Monoclinic Bi2Sb2SeTe5 from first principles

The starting structure is that of Sb2Te3 (R-3m), with 1/6 of the Te replaced by Se and 1/2 of the Sb replaced by Bi in one ordered arrangement.

We optimised the atoms and lattice with plane-wave PBE+D3(BJ) in VASP, keeping the symmetry. For comparison we relaxed it with the machine-learned potential PET-OMat-S+D3(BJ).

Computing times, on virtual CPUs of a shared server
Method | k-points | One run
PBE+D3(BJ) (VASP) | 3×6×2 | 2.7 min on 1 CPU
PET-OMat-S+D3(BJ) | n/a | under 1 s on 1 CPU
One run is the wall time to compute the 10-atom cell from scratch, at fixed geometry with those k-points, plus any analysis of its bands, orbitals and charges, which differs between methods.

data_Bi2Sb2SeTe5
_symmetry_space_group_name_H-M 'P2/m'
_symmetry_Int_Tables_number 10
_cell_length_a 7.412
_cell_length_b 4.285
_cell_length_c 10.323
_cell_angle_alpha 90
_cell_angle_beta 103.43
_cell_angle_gamma 90
loop_
_atom_site_label
_atom_site_fract_x
_atom_site_fract_y
_atom_site_fract_z
Se1 0.5 0.5 0
Sb1 0.402 0 0.1809
Te1 0.2259 0 0.6262
Te2 0 0 0
Te3 0.2929 0.5 0.3507
Bi1 0.112 0.5 0.8027

Bi has 1 Se at 3.11 and 5 Te at 3.05 to 3.20 Å; Sb has 2 Se at 3.04 and 4 Te at 3.00 to 3.13 Å.

At 0 K, PET-OMat-S+D3(BJ) finds no imaginary vibration in a supercell of 80 atoms.

Property | Method and value
Formation energy (eV/atom) | PBE+D3(BJ) gives −0.196, PET-OMat-S+D3(BJ) gives −0.208
Volume per atom (Å³) | PBE+D3(BJ) gives 31.89, PET-OMat-S+D3(BJ) gives 31.80
Bulk modulus (GPa) | PET-OMat-S+D3(BJ) gives 39

It has no band gap in PBE+D3(BJ).